Relaxed structures: Sb2Te3

In Sb2Te3, one Sb atom in 14 was replaced by Li or Cr. All runs used one cell of 35 atoms, in which the atoms and the lattice relaxed.

Li substituting for Sb in Sb2Te3 (R-3m), 1 in 14, relaxed in r2SCAN+D3(BJ) (our DFT code):
{"group": "R3", "cell": {"a": 11.22, "c": 30.887}, "sites": [["Li", "3a", 0, 0, 0.4575], ["Sb", "3a", 0, 0, 0.2557], ["Sb", "9b", 0.0405, 0.8049, 0.9194], ["Sb", "9b", 0.0537, 0.8112, 0.1255], ["Sb", "9b", 0.1386, 0.4234, 0.4584], ["Sb", "9b", 0.1413, 0.4276, 0.2553], ["Te", "3a", 0, 0, 0.0715], ["Te", "3a", 0, 0, 0.6444], ["Te", "3a", 0, 0, 0.8587], ["Te", "9b", 0.0445, 0.8065, 0.7373], ["Te", "9b", 0.0474, 0.81, 0.3106], ["Te", "9b", 0.0479, 0.8144, 0.5236], ["Te", "9b", 0.1413, 0.4295, 0.8577], ["Te", "9b", 0.1445, 0.4312, 0.0735], ["Te", "9b", 0.1447, 0.4301, 0.6428]]}

Li substituting for Sb in Sb2Te3 (R-3m), 1 in 14, relaxed in rVV10 (our DFT code):
{"group": "R3", "cell": {"a": 11.514, "c": 30.723}, "sites": [["Li", "3a", 0, 0, 0.9724], ["Sb", "3a", 0, 0, 0.1716], ["Sb", "9b", 0.047, 0.2397, 0.8382], ["Sb", "9b", 0.0495, 0.2436, 0.6385], ["Sb", "9b", 0.1375, 0.706, 0.1741], ["Sb", "9b", 0.1446, 0.7204, 0.9715], ["Te", "3a", 0, 0, 0.3601], ["Te", "3a", 0, 0, 0.5699], ["Te", "3a", 0, 0, 0.7817], ["Te", "9b", 0.0459, 0.2378, 0.2377], ["Te", "9b", 0.046, 0.2324, 0.0241], ["Te", "9b", 0.0468, 0.2362, 0.4495], ["Te", "9b", 0.1406, 0.7126, 0.3607], ["Te", "9b", 0.1435, 0.714, 0.782], ["Te", "9b", 0.1477, 0.714, 0.5717]]}

Li substituting for Sb in Sb2Te3 (R-3m), 1 in 14, relaxed in r2SCAN+rVV10 (our DFT code):
{"group": "R3", "cell": {"a": 11.231, "c": 30.928}, "sites": [["Li", "3a", 0, 0, 0.4574], ["Sb", "3a", 0, 0, 0.2558], ["Sb", "9b", 0.0405, 0.805, 0.9194], ["Sb", "9b", 0.0536, 0.8112, 0.1255], ["Sb", "9b", 0.1386, 0.4236, 0.4584], ["Sb", "9b", 0.1412, 0.4275, 0.2553], ["Te", "3a", 0, 0, 0.0715], ["Te", "3a", 0, 0, 0.6443], ["Te", "3a", 0, 0, 0.8587], ["Te", "9b", 0.0445, 0.8066, 0.7373], ["Te", "9b", 0.0473, 0.8099, 0.3106], ["Te", "9b", 0.0479, 0.8144, 0.5237], ["Te", "9b", 0.1414, 0.4295, 0.8577], ["Te", "9b", 0.1441, 0.4308, 0.0734], ["Te", "9b", 0.1447, 0.4301, 0.6428]]}

Li substituting for Sb in Sb2Te3 (R-3m), 1 in 14, relaxed in HSE06+D3(BJ) (VASP):
{"group": "R3", "cell": {"a": 11.002, "c": 29.563}, "sites": [["Li", "3a", 0, 0, 0.6844], ["Sb", "3a", 0, 0, 0.8861], ["Sb", "9b", 0.0472, 0.2394, 0.5527], ["Sb", "9b", 0.0492, 0.2436, 0.3523], ["Sb", "9b", 0.1372, 0.706, 0.8888], ["Sb", "9b", 0.1433, 0.7195, 0.6855], ["Te", "3a", 0, 0, 0.075], ["Te", "3a", 0, 0, 0.2847], ["Te", "3a", 0, 0, 0.4951], ["Te", "9b", 0.0448, 0.2352, 0.1635], ["Te", "9b", 0.0456, 0.2299, 0.7389], ["Te", "9b", 0.0468, 0.2381, 0.9519], ["Te", "9b", 0.1409, 0.7131, 0.0755], ["Te", "9b", 0.1431, 0.7139, 0.4954], ["Te", "9b", 0.1494, 0.7131, 0.287]]}

Cr substituting for Sb in Sb2Te3 (R-3m), 1 in 14, spin-polarized, relaxed in r2SCAN+D3(BJ) (our DFT code):
{"group": "R3", "cell": {"a": 11.257, "c": 30.87}, "sites": [["Cr", "3a", 0, 0, 0.4671], ["Sb", "3a", 0, 0, 0.2536], ["Sb", "9b", 0.0495, 0.8088, 0.1254], ["Sb", "9b", 0.0504, 0.8121, 0.9209], ["Sb", "9b", 0.1426, 0.4261, 0.4592], ["Sb", "9b", 0.1442, 0.428, 0.2537], ["Te", "3a", 0, 0, 0.0703], ["Te", "3a", 0, 0, 0.6429], ["Te", "3a", 0, 0, 0.8574], ["Te", "9b", 0.0442, 0.8212, 0.5198], ["Te", "9b", 0.0484, 0.8093, 0.3091], ["Te", "9b", 0.0496, 0.81, 0.7372], ["Te", "9b", 0.1395, 0.4293, 0.6424], ["Te", "9b", 0.143, 0.4276, 0.8571], ["Te", "9b", 0.1616, 0.4527, 0.0782]]}

Cr substituting for Sb in Sb2Te3 (R-3m), 1 in 14, spin-polarized, relaxed in rVV10 (our DFT code):
{"group": "R3", "cell": {"a": 11.539, "c": 30.632}, "sites": [["Cr", "3a", 0, 0, 0.3225], ["Sb", "3a", 0, 0, 0.1125], ["Sb", "9b", 0.0496, 0.8087, 0.9809], ["Sb", "9b", 0.0498, 0.8116, 0.7799], ["Sb", "9b", 0.1429, 0.4259, 0.3146], ["Sb", "9b", 0.144, 0.4275, 0.1126], ["Te", "3a", 0, 0, 0.5029], ["Te", "3a", 0, 0, 0.7143], ["Te", "3a", 0, 0, 0.9245], ["Te", "9b", 0.0434, 0.8238, 0.376], ["Te", "9b", 0.048, 0.8092, 0.1692], ["Te", "9b", 0.05, 0.8104, 0.5914], ["Te", "9b", 0.1391, 0.4293, 0.5025], ["Te", "9b", 0.1437, 0.4274, 0.7142], ["Te", "9b", 0.1635, 0.4551, 0.933]]}

Cr substituting for Sb in Sb2Te3 (R-3m), 1 in 14, spin-polarized, relaxed in r2SCAN+rVV10 (our DFT code):
{"group": "R3", "cell": {"a": 11.268, "c": 30.905}, "sites": [["Cr", "3a", 0, 0, 0.5329], ["Sb", "3a", 0, 0, 0.7463], ["Sb", "9b", 0.0495, 0.2387, 0.413], ["Sb", "9b", 0.0498, 0.2405, 0.2075], ["Sb", "9b", 0.1421, 0.7161, 0.5413], ["Sb", "9b", 0.1454, 0.7171, 0.7457], ["Te", "3a", 0, 0, 0.1426], ["Te", "3a", 0, 0, 0.3571], ["Te", "3a", 0, 0, 0.9297], ["Te", "9b", 0.0423, 0.2139, 0.5885], ["Te", "9b", 0.0435, 0.2374, 0.0243], ["Te", "9b", 0.0488, 0.2391, 0.8096], ["Te", "9b", 0.1427, 0.7151, 0.3575], ["Te", "9b", 0.1433, 0.7163, 0.9295], ["Te", "9b", 0.1545, 0.7109, 0.1469]]}

Cr substituting for Sb in Sb2Te3 (R-3m), 1 in 14, spin-polarized, relaxed in HSE06+D3(BJ) (VASP):
{"group": "R3", "cell": {"a": 11.029, "c": 29.673}, "sites": [["Cr", "3a", 0, 0, 0.963], ["Sb", "3a", 0, 0, 0.1734], ["Sb", "9b", 0.0489, 0.24, 0.6375], ["Sb", "9b", 0.0492, 0.2392, 0.8402], ["Sb", "9b", 0.1425, 0.7161, 0.9712], ["Sb", "9b", 0.1436, 0.7148, 0.1729], ["Te", "3a", 0, 0, 0.3621], ["Te", "3a", 0, 0, 0.5708], ["Te", "3a", 0, 0, 0.7827], ["Te", "9b", 0.0428, 0.2157, 0.0209], ["Te", "9b", 0.0437, 0.2377, 0.4493], ["Te", "9b", 0.0489, 0.2387, 0.2383], ["Te", "9b", 0.1429, 0.7153, 0.3614], ["Te", "9b", 0.1435, 0.7154, 0.7824], ["Te", "9b", 0.1527, 0.7116, 0.5752]]}
